Relaxed structures from a DFT study of interstitial Ta in RuSi (P213)

They can include metastable forms and reference structures, such as a clean host or a free molecule. Learned potentials proposed many of the starting structures, and made any amorphous part.

A periodic cell (Ru36Si36Ta, charge +3), relaxed in HSE06:
73
Lattice="0 -4.7051 -9.4102 -9.4102 0 4.7051 -4.7051 9.4102 0" pbc="T T T"
Ta -2.083 -0.431 -8.768
Ru -5.266 2.977 -7.619
Si -2.841 1.94 -7.472
Si -2.81 -2.801 -7.375
Si -5.158 -4.26 -6.665
Si -5.241 0.342 -6.582
Si -5.127 5.113 -6.553
Ru -7.66 4.2 -6.455
Ru -7.706 -0.686 -6.419
Ru -2.984 -0.605 -6.402
Si -8.863 1.367 -6.371
Ru -11.008 1.834 -5.296
Ru -6.66 1.762 -5.336
Ru -6.517 -2.974 -5.195
Ru -1.833 -2.938 -5.175
Si -4.363 -1.971 -5.056
Si -4.38 2.734 -5.117
Si -8.909 -2.029 -4.899
Si -8.944 3.024 -4.799
Si -11.38 4.241 -4.253
Si -6.657 -0.457 -4.23
Si -2.004 -0.451 -4.223
Si -6.669 4.321 -4.249
Ru -8.834 -4.18 -4.08
Ru -8.892 0.447 -4.06
Ru -4.253 0.543 -4.134
Ru -8.881 5.279 -4.05
Ru -4.178 5.254 -4.103
Ru -5.393 2.877 -2.952
Ru -5.296 -1.811 -2.86
Ru -5.294 7.6 -2.873
Si -2.829 1.863 -2.796
Ru -10.018 2.88 -2.794
Si -7.458 -2.827 -2.683
Ru -9.932 -1.901 -2.732
Si -7.52 1.899 -2.697
Si -7.497 6.668 -2.74
Si -5.15 0.407 -1.901
Ru -3.024 4.035 -1.892
Si -5.201 5.061 -1.932
Ru -2.933 -0.535 -1.775
Si -9.834 0.352 -1.824
Si -9.844 5.077 -1.843
Ru -7.621 -0.615 -1.729
Ru -12.358 4.1 -1.728
Ru -7.663 4.127 -1.721
Ru -11.282 1.704 -0.556
Ru -6.546 6.5 -0.575
Ru -6.524 1.773 -0.539
Ru -1.744 1.86 -0.54
Ru -11.203 6.449 -0.514
Si -9.03 2.686 -0.443
Si -4.379 2.815 -0.374
Si -4.312 7.448 -0.399
Si -9.037 7.472 -0.446
Si -9.008 -1.966 -0.33
Si -6.671 -0.393 0.417
Si -11.394 4.249 0.442
Si -6.605 9.097 0.382
Si -6.701 4.266 0.458
Ru -8.874 0.49 0.574
Ru -4.114 0.615 0.557
Ru -8.853 5.271 0.677
Ru -4.359 5.261 0.666
Si -7.376 6.935 1.61
Ru -10.014 2.758 1.674
Ru -9.963 7.704 1.721
Ru -5.358 2.84 1.855
Si -12.118 6.606 1.939
Si -7.517 1.848 1.973
Si -9.829 0.377 2.775
Ru -12.338 8.796 2.953
Si -10.204 4.329 3.19

A periodic cell (Ru36Si36Ta, charge +2, net moment 1 μB), relaxed in HSE06:
73
Lattice="0 -4.7051 -9.4102 -9.4102 0 4.7051 -4.7051 9.4102 0" pbc="T T T"
Ru -5.294 2.944 -7.661
Si -2.783 -2.742 -7.542
Si -5.062 -4.276 -6.654
Si -5.133 0.43 -6.665
Si -5.157 5.155 -6.72
Ru -7.639 -0.585 -6.579
Ru -2.983 -0.575 -6.57
Ru -7.619 4.163 -6.539
Ru -1.791 -2.88 -5.356
Ru -11.24 1.798 -5.368
Ru -6.538 1.799 -5.349
Ru -6.477 -2.92 -5.217
Si -9.044 -1.898 -5.176
Si -4.298 -1.91 -5.171
Si -9.028 2.763 -5.218
Si -4.349 2.785 -5.19
Si -11.365 -0.392 -4.387
Si -6.676 -0.391 -4.355
Si -2.028 -0.424 -4.371
Si -6.628 4.325 -4.372
Si -11.393 4.317 -4.298
Ru -8.888 -4.09 -4.211
Ru -8.869 0.567 -4.236
Ru -4.226 0.557 -4.214
Ru -8.794 5.328 -4.232
Ru -4.206 5.319 -4.173
Ru -10.019 -1.759 -2.994
Ru -10.045 2.856 -3.046
Ru -5.31 2.929 -2.991
Ru -5.3 7.716 -3.028
Ru -5.294 -1.758 -2.927
Si -7.463 6.698 -2.852
Si -7.546 -2.705 -2.802
Si -7.489 1.932 -2.82
Si -12.266 1.989 -2.838
Si -2.857 1.967 -2.843
Si -9.893 0.416 -2.036
Si -5.126 0.43 -2.022
Si -5.163 5.143 -2.02
Ta -9.885 5.251 -1.958
Ru -7.694 -0.493 -1.861
Ru -2.945 -0.502 -1.877
Ru -12.361 4.248 -1.845
Ru -2.978 4.173 -1.848
Ru -7.558 4.116 -1.69
Si -9.499 2.816 -0.812
Ru -11.396 1.709 -0.65
Ru -1.815 1.833 -0.652
Ru -6.46 6.669 -0.674
Ru -6.436 1.752 -0.646
Si -9.052 -1.875 -0.489
Si -4.291 2.764 -0.48
Ru -11.362 6.66 -0.508
Si -9.032 7.574 -0.457
Si -4.299 7.546 -0.442
Si -6.665 -0.382 0.337
Si -6.643 9.054 0.332
Si -11.452 4.385 0.374
Si -6.375 4.711 0.406
Ru -4.133 0.586 0.528
Ru -8.825 0.716 0.49
Ru -4.135 5.307 0.495
Ru -8.895 5.356 0.485
Si -7.917 3.129 0.651
Ru -5.323 2.934 1.716
Ru -10.101 2.968 1.663
Ru -10.006 7.687 1.752
Si -12.23 6.691 1.893
Si -7.51 6.719 1.885
Si -7.343 1.638 2.159
Si -9.866 0.472 2.669
Si -9.872 5.139 2.71
Ru -12.338 8.866 2.891

A periodic cell (Ru36Si36Ta, charge +1), relaxed in HSE06:
73
Lattice="0 -4.7051 -9.4102 -9.4102 0 4.7051 -4.7051 9.4102 0" pbc="T T T"
Ta -2.042 -0.478 -8.66
Ru -5.283 2.966 -7.612
Si -2.849 1.925 -7.471
Si -2.793 -2.756 -7.359
Si -5.144 -4.251 -6.669
Si -5.289 0.366 -6.608
Si -5.112 5.133 -6.565
Ru -7.649 4.225 -6.451
Ru -7.712 -0.691 -6.41
Ru -3.137 -0.531 -6.448
Si -8.9 1.322 -6.376
Ru -11.006 1.806 -5.286
Ru -6.674 1.773 -5.344
Ru -6.51 -2.982 -5.206
Ru -1.843 -2.902 -5.178
Si -4.389 2.726 -5.107
Si -4.365 -1.954 -5.045
Si -8.857 -2.093 -4.913
Si -8.937 3.013 -4.82
Si -2.067 -0.459 -4.253
Si -11.357 4.218 -4.282
Si -6.671 4.354 -4.252
Si -6.646 -0.437 -4.215
Ru -4.298 0.551 -4.072
Ru -13.515 5.147 -4.111
Ru -8.898 5.272 -4.053
Ru -4.176 5.268 -4.104
Ru -8.87 0.478 -4.032
Ru -5.399 2.915 -2.952
Ru -5.296 -1.833 -2.856
Ru -5.311 7.616 -2.889
Ru -9.763 -1.942 -2.772
Si -2.833 1.88 -2.805
Ru -10.02 2.877 -2.811
Si -7.504 6.67 -2.752
Si -7.452 -2.846 -2.695
Si -7.514 1.915 -2.694
Si -5.156 0.403 -1.876
Ru -3.024 4.054 -1.88
Si -5.194 5.085 -1.93
Ru -2.939 -0.531 -1.765
Si -9.832 0.305 -1.823
Si -9.854 5.069 -1.849
Ru -7.581 -0.607 -1.714
Ru -12.361 4.081 -1.716
Ru -7.675 4.134 -1.724
Ru -11.266 1.69 -0.558
Ru -6.559 6.51 -0.581
Ru -6.52 1.785 -0.538
Ru -1.728 1.867 -0.548
Ru -11.199 6.441 -0.512
Si -9.038 7.469 -0.452
Si -9.013 -1.968 -0.357
Si -9.039 2.687 -0.448
Si -4.368 2.835 -0.367
Si -4.319 7.447 -0.405
Si -6.663 -0.383 0.431
Si -6.698 4.279 0.448
Si -6.593 9.102 0.382
Si -11.398 4.248 0.458
Ru -8.873 0.494 0.567
Ru -4.101 0.641 0.569
Ru -4.358 5.269 0.628
Ru -8.85 5.27 0.669
Si -7.407 6.952 1.622
Ru -10.011 2.763 1.678
Ru -9.943 7.704 1.72
Ru -5.382 2.853 1.845
Si -12.102 6.589 1.943
Si -7.521 1.848 1.966
Si -9.825 0.371 2.769
Ru -12.329 8.777 2.923
Si -10.219 4.258 3.295

A periodic cell (Ru36Si36Ta, net moment 1 μB), relaxed in HSE06:
73
Lattice="0 -4.7051 -9.4102 -9.4102 0 4.7051 -4.7051 9.4102 0" pbc="T T T"
Si -2.647 -2.52 -7.665
Ru -5.319 2.902 -7.596
Ru -2.75 -0.348 -6.709
Si -5.07 0.514 -6.701
Si -4.461 -3.594 -6.593
Si -5.178 5.11 -6.606
Ru -7.623 -0.529 -6.454
Ru -7.633 4.067 -6.473
Si -10.298 4.083 -5.821
Ru -6.504 -3.012 -5.287
Ru -1.916 -2.899 -5.327
Ru -11.097 1.877 -5.282
Ru -6.463 1.783 -5.224
Si -8.96 -1.955 -5.128
Ta -4.205 -1.619 -5.11
Si -4.306 2.793 -5.019
Si -8.724 2.672 -4.87
Si -11.28 -0.32 -4.321
Si -1.953 -0.293 -4.295
Si -6.647 -0.433 -4.248
Si -6.615 4.321 -4.249
Ru -8.973 -4.143 -4.086
Ru -8.796 0.568 -4.056
Ru -8.837 5.192 -4.144
Ru -4.177 5.288 -4.139
Ru -4.205 0.59 -3.983
Si -11.635 4.31 -4.005
Ru -5.373 7.644 -2.981
Ru -9.88 -1.752 -2.95
Ru -10.012 2.95 -2.861
Ru -5.316 -1.776 -2.794
Ru -5.273 3.007 -2.838
Si -7.549 6.694 -2.763
Si -7.535 -2.715 -2.73
Si -7.423 1.949 -2.676
Si -12.194 1.977 -2.722
Si -2.771 2.028 -2.746
Si -9.817 0.473 -1.876
Si -9.823 5.15 -1.897
Si -5.114 5.186 -1.917
Si -5.13 0.427 -1.822
Ru -7.657 4.153 -1.755
Ru -2.876 4.224 -1.777
Ru -7.642 -0.536 -1.705
Ru -2.918 -0.507 -1.747
Ru -12.391 4.159 -1.74
Ru -1.789 1.857 -0.563
Ru -11.247 6.465 -0.552
Ru -6.539 6.525 -0.587
Ru -6.495 1.818 -0.513
Ru -11.209 1.896 -0.49
Si -4.299 2.843 -0.458
Si -9.013 7.476 -0.45
Si -9.059 -1.946 -0.43
Si -9.011 2.812 -0.365
Si -4.41 7.537 -0.429
Si -6.677 -0.368 0.449
Si -11.369 4.306 0.446
Si -6.673 4.356 0.401
Si -6.651 9.026 0.415
Ru -4.107 5.406 0.478
Ru -8.876 0.618 0.595
Ru -4.097 0.638 0.586
Ru -8.861 5.293 0.573
Ru -5.217 3.052 1.739
Ru -10.008 7.613 1.691
Ru -9.967 2.961 1.832
Si -7.456 1.977 1.946
Si -12.213 6.64 1.912
Si -7.475 6.602 1.961
Si -9.912 0.428 2.745
Si -9.798 5.139 2.77
Ru -12.458 8.794 2.881

A periodic cell (Ru36Si36Ta, charge -1), relaxed in HSE06:
73
Lattice="0 -4.7051 -9.4102 -9.4102 0 4.7051 -4.7051 9.4102 0" pbc="T T T"
Si -2.697 -2.538 -7.627
Ru -5.351 2.929 -7.585
Si -5.074 0.522 -6.75
Si -4.66 -3.567 -6.659
Ru -2.752 -0.304 -6.739
Si -5.191 5.127 -6.569
Ru -7.589 -0.571 -6.446
Ru -7.683 4.111 -6.439
Si -10.263 4.056 -5.769
Ru -1.933 -2.838 -5.295
Ru -11.072 1.878 -5.271
Ru -6.52 -3.111 -5.153
Ta -4.214 -1.624 -5.188
Ru -6.464 1.781 -5.242
Si -8.956 -1.966 -5.107
Si -4.307 2.786 -5.015
Si -8.702 2.65 -4.861
Si -6.624 -0.431 -4.254
Si -11.295 -0.329 -4.32
Si -1.973 -0.315 -4.283
Si -6.621 4.37 -4.251
Ru -4.162 5.284 -4.16
Ru -8.996 -4.163 -4.08
Ru -8.79 0.542 -4.058
Ru -8.85 5.261 -4.1
Ru -4.215 0.586 -3.973
Si -11.654 4.267 -3.982
Ru -9.908 -1.765 -2.943
Ru -9.98 2.933 -2.859
Ru -5.286 3.015 -2.861
Ru -5.342 7.668 -2.941
Ru -5.31 -1.808 -2.837
Si -2.764 2.029 -2.765
Si -7.52 6.726 -2.78
Si -7.54 -2.736 -2.731
Si -7.424 1.948 -2.687
Si -12.175 1.981 -2.728
Si -9.812 0.463 -1.878
Si -9.816 5.137 -1.892
Si -5.095 5.194 -1.915
Si -5.148 0.402 -1.83
Ru -2.848 4.239 -1.782
Ru -7.633 -0.553 -1.713
Ru -2.942 -0.511 -1.746
Ru -12.388 4.139 -1.736
Ru -7.652 4.152 -1.75
Ru -1.801 1.849 -0.571
Ru -11.233 6.455 -0.56
Ru -6.555 6.541 -0.588
Ru -6.489 1.816 -0.54
Ru -11.194 1.877 -0.477
Si -4.259 2.8 -0.534
Si -9.06 -1.941 -0.416
Si -8.996 2.805 -0.359
Si -9.013 7.468 -0.443
Si -4.437 7.58 -0.431
Si -6.673 -0.374 0.442
Si -6.663 4.378 0.399
Ru -4.103 5.464 0.45
Si -6.672 9.029 0.422
Si -11.361 4.301 0.452
Ru -8.855 0.621 0.608
Ru -4.111 0.615 0.574
Ru -8.856 5.289 0.582
Ru -5.153 3.08 1.603
Ru -10.021 7.608 1.695
Ru -9.954 2.956 1.835
Si -12.215 6.64 1.928
Si -7.382 1.974 1.96
Si -7.499 6.634 1.973
Si -9.902 0.449 2.746
Si -9.776 5.121 2.79
Ru -12.432 8.822 2.904

A periodic cell (Ru36Si36Ta, charge +3), relaxed in DD-RSH-CAM:
73
Lattice="0 -4.7051 -9.4102 -9.4102 0 4.7051 -4.7051 9.4102 0" pbc="T T T"
Ta -2.075 -0.46 -8.757
Ru -5.256 2.96 -7.611
Si -2.842 1.934 -7.467
Si -2.807 -2.808 -7.375
Si -5.154 -4.257 -6.663
Si -5.236 0.354 -6.589
Ru -7.657 4.21 -6.46
Si -5.132 5.103 -6.549
Ru -7.699 -0.687 -6.42
Ru -2.979 -0.596 -6.402
Si -8.869 1.359 -6.377
Ru -11.042 1.824 -5.282
Ru -6.671 1.768 -5.333
Ru -6.514 -2.968 -5.192
Ru -1.837 -2.933 -5.166
Si -4.36 -1.963 -5.053
Si -4.383 2.736 -5.119
Si -8.899 -2.036 -4.892
Si -8.944 3.023 -4.803
Si -11.377 4.241 -4.254
Si -6.659 -0.456 -4.229
Si -2.005 -0.452 -4.216
Si -6.672 4.315 -4.249
Ru -8.84 -4.196 -4.087
Ru -8.915 0.445 -4.062
Ru -4.259 0.543 -4.137
Ru -4.186 5.25 -4.111
Ru -8.888 5.278 -4.05
Ru -5.295 -1.816 -2.855
Ru -5.386 2.877 -2.945
Ru -5.283 7.592 -2.87
Si -2.826 1.867 -2.796
Ru -10.018 2.87 -2.798
Si -7.455 -2.831 -2.685
Ru -9.912 -1.923 -2.72
Si -7.518 1.898 -2.703
Si -7.498 6.673 -2.745
Si -5.151 0.409 -1.899
Ru -3.025 4.052 -1.883
Si -5.208 5.067 -1.935
Ru -2.926 -0.527 -1.782
Si -9.839 0.348 -1.82
Si -9.848 5.077 -1.842
Ru -7.612 -0.607 -1.732
Ru -12.352 4.104 -1.731
Ru -7.656 4.136 -1.725
Ru -6.553 6.508 -0.573
Ru -11.288 1.709 -0.55
Ru -6.529 1.784 -0.532
Ru -1.739 1.86 -0.541
Si -9.026 2.688 -0.451
Ru -11.21 6.452 -0.505
Si -4.372 2.811 -0.374
Si -9.037 7.478 -0.449
Si -4.314 7.459 -0.405
Si -9.003 -1.965 -0.33
Si -6.669 -0.387 0.419
Si -11.395 4.248 0.445
Si -6.608 9.093 0.385
Si -6.701 4.272 0.459
Ru -8.877 0.49 0.565
Ru -4.124 0.617 0.551
Ru -4.339 5.261 0.632
Ru -8.86 5.278 0.676
Si -7.378 6.945 1.608
Ru -10.005 2.752 1.666
Ru -9.969 7.7 1.727
Ru -5.348 2.844 1.86
Si -12.13 6.609 1.94
Si -7.515 1.849 1.971
Si -9.832 0.378 2.771
Ru -12.334 8.807 2.946
Si -10.196 4.307 3.2

A periodic cell (Ru36Si36Ta, charge +2, net moment 1 μB), relaxed in DD-RSH-CAM:
73
Lattice="0 -4.7051 -9.4102 -9.4102 0 4.7051 -4.7051 9.4102 0" pbc="T T T"
Ru -5.291 2.929 -7.656
Si -2.786 -2.742 -7.542
Si -5.063 -4.273 -6.65
Si -5.13 0.433 -6.667
Si -5.161 5.149 -6.721
Ru -7.635 -0.575 -6.591
Ru -2.978 -0.569 -6.569
Ru -7.614 4.161 -6.544
Ru -1.794 -2.883 -5.354
Ru -11.241 1.8 -5.365
Ru -6.544 1.799 -5.347
Ru -6.483 -2.913 -5.203
Si -9.039 -1.892 -5.171
Si -4.296 -1.911 -5.171
Si -9.026 2.762 -5.225
Si -4.351 2.791 -5.196
Si -11.361 -0.393 -4.381
Si -6.674 -0.395 -4.355
Si -2.027 -0.423 -4.365
Si -6.626 4.317 -4.37
Si -11.4 4.316 -4.297
Ru -8.905 -4.095 -4.215
Ru -8.872 0.561 -4.236
Ru -4.235 0.556 -4.223
Ru -8.793 5.317 -4.234
Ru -4.215 5.31 -4.179
Ru -10.036 2.859 -3.051
Ru -10.013 -1.762 -2.986
Ru -5.301 2.92 -2.992
Ru -5.294 7.705 -3.025
Ru -5.285 -1.764 -2.922
Si -7.47 6.701 -2.854
Si -7.544 -2.706 -2.805
Si -7.488 1.932 -2.822
Si -12.263 1.988 -2.843
Si -2.861 1.966 -2.844
Si -9.891 0.421 -2.029
Si -5.123 0.428 -2.026
Si -5.168 5.146 -2.015
Ta -9.886 5.255 -1.963
Ru -7.687 -0.489 -1.861
Ru -2.939 -0.491 -1.889
Ru -12.349 4.254 -1.863
Ru -2.974 4.178 -1.848
Ru -7.557 4.118 -1.701
Si -9.514 2.837 -0.814
Ru -6.477 6.678 -0.667
Ru -11.403 1.717 -0.643
Ru -6.432 1.752 -0.648
Ru -1.818 1.844 -0.649
Si -9.053 -1.871 -0.488
Si -4.287 2.767 -0.478
Ru -11.359 6.661 -0.495
Si -9.027 7.577 -0.455
Si -4.306 7.545 -0.447
Si -6.668 -0.38 0.347
Si -6.639 9.052 0.33
Si -11.453 4.378 0.376
Si -6.372 4.714 0.413
Ru -4.133 0.58 0.524
Ru -8.832 0.727 0.478
Ru -8.916 5.341 0.487
Ru -4.133 5.306 0.488
Si -7.917 3.121 0.649
Ru -5.313 2.928 1.715
Ru -10.095 2.965 1.676
Ru -10.002 7.684 1.761
Si -12.235 6.688 1.896
Si -7.514 6.712 1.88
Si -7.329 1.632 2.161
Si -9.864 0.474 2.666
Si -9.875 5.137 2.72
Ru -12.333 8.871 2.891

A periodic cell (Ru36Si36Ta, charge +1), relaxed in DD-RSH-CAM:
73
Lattice="0 -4.7051 -9.4102 -9.4102 0 4.7051 -4.7051 9.4102 0" pbc="T T T"
Ta -2.035 -0.487 -8.659
Ru -5.276 2.957 -7.608
Si -2.845 1.923 -7.47
Si -2.796 -2.767 -7.357
Si -5.146 -4.252 -6.671
Si -5.282 0.367 -6.607
Si -5.117 5.125 -6.564
Ru -7.647 4.231 -6.456
Ru -7.707 -0.694 -6.413
Ru -3.126 -0.541 -6.444
Si -8.901 1.319 -6.376
Ru -11.024 1.803 -5.279
Ru -6.675 1.777 -5.343
Ru -6.515 -2.982 -5.203
Ru -1.845 -2.901 -5.17
Si -4.389 2.728 -5.108
Si -4.37 -1.954 -5.044
Si -8.858 -2.09 -4.903
Si -8.939 3.015 -4.822
Si -11.362 4.215 -4.284
Si -6.673 4.35 -4.253
Si -2.069 -0.461 -4.247
Si -6.648 -0.435 -4.214
Ru -4.304 0.553 -4.074
Ru -13.523 5.142 -4.116
Ru -8.902 5.272 -4.055
Ru -4.181 5.266 -4.107
Ru -8.879 0.476 -4.028
Ru -5.296 -1.838 -2.855
Ru -5.393 2.917 -2.949
Ru -5.303 7.613 -2.884
Ru -9.757 -1.944 -2.751
Si -2.832 1.882 -2.803
Ru -10.02 2.875 -2.813
Si -7.502 6.669 -2.752
Si -7.454 -2.847 -2.696
Si -7.512 1.914 -2.696
Si -5.157 0.402 -1.874
Ru -3.026 4.069 -1.88
Si -5.198 5.091 -1.934
Ru -2.936 -0.533 -1.768
Si -9.83 0.312 -1.817
Si -9.854 5.071 -1.848
Ru -7.572 -0.598 -1.718
Ru -12.357 4.085 -1.72
Ru -7.672 4.138 -1.73
Ru -11.27 1.691 -0.553
Ru -1.73 1.873 -0.551
Ru -6.558 6.509 -0.579
Ru -6.521 1.793 -0.535
Si -9.037 2.69 -0.455
Ru -11.205 6.445 -0.508
Si -9.042 7.47 -0.454
Si -9.01 -1.962 -0.353
Si -4.365 2.834 -0.366
Si -4.318 7.45 -0.409
Si -6.658 -0.377 0.431
Si -6.7 4.281 0.448
Si -6.591 9.103 0.379
Si -11.399 4.248 0.458
Ru -8.874 0.491 0.559
Ru -4.108 0.64 0.562
Ru -4.345 5.265 0.619
Ru -8.856 5.267 0.668
Si -7.407 6.954 1.618
Ru -10.008 2.754 1.672
Ru -9.943 7.701 1.723
Ru -5.379 2.854 1.847
Si -12.105 6.593 1.942
Si -7.523 1.849 1.966
Si -9.826 0.374 2.767
Ru -12.324 8.783 2.914
Si -10.215 4.249 3.291

A periodic cell (Ru36Si36Ta, net moment 1 μB), relaxed in DD-RSH-CAM:
73
Lattice="0 -4.7051 -9.4102 -9.4102 0 4.7051 -4.7051 9.4102 0" pbc="T T T"
Si -2.654 -2.51 -7.665
Ru -5.317 2.907 -7.586
Ru -2.713 -0.32 -6.716
Si -5.066 0.513 -6.709
Si -4.469 -3.599 -6.607
Si -5.177 5.112 -6.597
Ru -7.62 -0.529 -6.456
Ru -7.636 4.067 -6.459
Si -10.292 4.07 -5.822
Ru -6.515 -3.021 -5.252
Ru -1.93 -2.892 -5.322
Ru -11.093 1.885 -5.272
Ru -6.462 1.781 -5.221
Si -8.962 -1.956 -5.128
Ta -4.193 -1.61 -5.147
Si -4.303 2.795 -5.016
Si -8.717 2.663 -4.86
Si -6.641 -0.43 -4.252
Si -11.277 -0.318 -4.32
Si -1.947 -0.293 -4.294
Si -6.62 4.332 -4.243
Ru -8.962 -4.161 -4.102
Ru -8.799 0.552 -4.059
Ru -8.865 5.217 -4.141
Ru -4.175 5.285 -4.146
Ru -4.208 0.589 -3.98
Si -11.624 4.29 -3.993
Ru -5.36 7.647 -2.963
Ru -9.875 -1.773 -2.945
Ru -5.311 -1.814 -2.827
Ru -9.998 2.935 -2.849
Ru -5.272 3.008 -2.841
Si -7.538 6.702 -2.769
Si -7.54 -2.73 -2.725
Si -7.423 1.946 -2.683
Si -12.192 1.978 -2.725
Si -2.777 2.034 -2.745
Si -9.808 0.474 -1.872
Si -9.828 5.137 -1.888
Si -5.109 5.191 -1.912
Si -5.141 0.42 -1.827
Ru -7.654 4.164 -1.77
Ru -2.865 4.232 -1.77
Ru -7.627 -0.544 -1.717
Ru -2.931 -0.499 -1.75
Ru -12.386 4.159 -1.741
Ru -1.795 1.853 -0.558
Ru -11.247 6.462 -0.552
Ru -6.551 6.539 -0.584
Ru -6.508 1.821 -0.523
Ru -11.209 1.904 -0.475
Si -4.307 2.846 -0.46
Si -9.012 7.472 -0.454
Si -9.061 -1.947 -0.428
Si -9.005 2.815 -0.363
Si -4.411 7.54 -0.431
Si -6.676 -0.367 0.445
Si -6.673 4.36 0.393
Si -6.655 9.025 0.419
Si -11.369 4.302 0.452
Ru -4.117 5.41 0.471
Ru -8.882 0.611 0.587
Ru -4.098 0.638 0.579
Ru -8.868 5.288 0.569
Ru -5.239 3.039 1.742
Ru -10.009 7.61 1.682
Ru -9.96 2.953 1.841
Si -7.457 1.98 1.947
Si -12.212 6.645 1.917
Si -7.48 6.604 1.963
Si -9.924 0.438 2.737
Si -9.801 5.14 2.771
Ru -12.456 8.833 2.891

A periodic cell (Ru36Si36Ta, charge -1), relaxed in DD-RSH-CAM:
73
Lattice="0 -4.7051 -9.4102 -9.4102 0 4.7051 -4.7051 9.4102 0" pbc="T T T"
Si -2.701 -2.573 -7.59
Ru -5.354 2.924 -7.574
Si -4.741 -3.579 -6.705
Ru -2.736 -0.318 -6.716
Si -5.081 0.513 -6.735
Si -5.196 5.123 -6.573
Ru -7.588 -0.562 -6.451
Ru -7.687 4.139 -6.441
Si -10.258 4.035 -5.747
Ru -1.883 -2.84 -5.269
Ru -11.07 1.869 -5.267
Ta -4.217 -1.657 -5.194
Ru -6.478 1.789 -5.23
Ru -6.536 -3.094 -5.146
Si -8.96 -1.957 -5.105
Si -4.309 2.784 -5.031
Si -8.688 2.64 -4.86
Si -6.623 -0.437 -4.259
Si -11.3 -0.341 -4.316
Si -1.958 -0.316 -4.284
Si -6.628 4.364 -4.239
Ru -9.01 -4.163 -4.082
Ru -8.799 0.526 -4.061
Ru -8.852 5.266 -4.109
Ru -4.169 5.301 -4.142
Ru -4.208 0.581 -4.007
Si -11.664 4.274 -3.976
Ru -9.912 -1.773 -2.933
Ru -9.972 2.93 -2.862
Ru -5.272 3.005 -2.867
Ru -5.336 7.661 -2.935
Ru -5.31 -1.818 -2.837
Si -2.762 2.027 -2.772
Si -7.521 6.729 -2.778
Si -7.544 -2.74 -2.725
Si -7.425 1.948 -2.696
Si -12.171 1.985 -2.728
Si -9.802 0.465 -1.872
Si -9.817 5.138 -1.891
Si -5.1 5.191 -1.905
Ru -2.926 -0.494 -1.76
Si -5.144 0.405 -1.847
Ru -7.641 4.161 -1.762
Ru -2.851 4.243 -1.788
Ru -7.623 -0.549 -1.719
Ru -12.386 4.152 -1.734
Ru -6.496 1.817 -0.551
Ru -1.806 1.862 -0.563
Ru -11.233 6.461 -0.551
Ru -6.56 6.552 -0.585
Ru -11.189 1.884 -0.477
Si -4.259 2.796 -0.538
Si -9.005 7.471 -0.455
Si -9.041 -1.925 -0.407
Si -8.99 2.811 -0.362
Si -4.434 7.582 -0.423
Si -6.665 -0.374 0.44
Si -6.668 4.384 0.39
Si -6.672 9.031 0.42
Si -11.36 4.302 0.454
Ru -4.101 5.463 0.463
Ru -8.857 0.616 0.601
Ru -4.115 0.618 0.554
Ru -8.862 5.285 0.576
Ru -5.169 3.087 1.591
Ru -10.003 7.606 1.694
Ru -9.949 2.949 1.84
Si -12.197 6.644 1.931
Si -7.391 1.981 1.956
Si -7.511 6.647 1.973
Si -9.902 0.454 2.752
Si -9.777 5.121 2.789
Ru -12.432 8.826 2.904

A periodic cell (Ru36Si36Ta, charge +3), relaxed in HSE06:
73
Lattice="0 -4.7051 -9.4102 -9.4102 0 4.7051 -4.7051 9.4102 0" pbc="T T T"
Ru -5.289 2.955 -7.619
Si -2.802 -2.738 -7.512
Si -2.878 1.97 -7.482
Si -5.097 -4.243 -6.658
Si -5.153 5.155 -6.682
Si -5.138 0.429 -6.624
Ru -7.67 -0.558 -6.512
Ru -2.991 -0.559 -6.54
Ru -7.641 4.184 -6.513
Ru -11.253 1.805 -5.372
Ru -1.794 -2.873 -5.326
Ru -6.543 1.802 -5.311
Ru -6.493 -2.898 -5.228
Si -9.064 2.782 -5.196
Si -4.349 2.803 -5.151
Si -9.037 -1.9 -5.118
Si -4.308 -1.915 -5.144
Si -11.358 -0.395 -4.381
Si -6.674 -0.39 -4.301
Si -2.018 -0.407 -4.344
Si -11.362 4.323 -4.298
Si -6.633 4.348 -4.342
Ru -8.878 -4.101 -4.168
Ru -8.875 0.577 -4.202
Ru -4.205 0.588 -4.182
Ru -8.816 5.319 -4.215
Ru -4.186 5.307 -4.168
Ru -10.039 -1.772 -2.975
Ru -10.111 2.79 -3.01
Ru -5.32 2.951 -2.957
Ru -5.312 7.688 -2.996
Ru -5.287 -1.781 -2.904
Si -7.506 -2.749 -2.766
Si -7.496 1.963 -2.839
Si -2.814 1.971 -2.83
Si -7.479 6.684 -2.814
Si -9.921 0.367 -2.033
Si -5.132 0.424 -2.003
Si -5.133 5.181 -1.993
Ru -2.951 -0.491 -1.855
Ta -9.811 5.149 -1.917
Ru -7.694 -0.553 -1.834
Ru -12.343 4.214 -1.823
Ru -2.957 4.157 -1.842
Ru -7.464 4.181 -1.564
Si -9.197 2.56 -0.927
Ru -6.514 1.73 -0.655
Ru -11.306 1.755 -0.608
Ru -1.801 1.83 -0.645
Ru -6.441 6.742 -0.64
Si -9.046 -1.896 -0.455
Si -4.346 2.779 -0.487
Ru -11.297 6.609 -0.497
Si -9.031 7.582 -0.439
Si -4.268 7.563 -0.393
Si -6.678 -0.392 0.358
Si -11.415 4.343 0.391
Si -6.655 9.07 0.362
Ru -8.87 0.619 0.516
Ru -4.15 0.624 0.529
Si -6.332 4.819 0.452
Ru -4.113 5.306 0.513
Ru -8.863 5.401 0.593
Si -7.842 3.244 0.679
Ru -9.999 2.954 1.686
Ru -5.388 2.952 1.719
Ru -10.015 7.714 1.767
Si -12.221 6.69 1.892
Si -7.512 6.763 1.936
Si -7.535 1.684 2.218
Si -9.897 0.423 2.707
Si -9.879 5.147 2.749
Ru -12.355 8.867 2.895
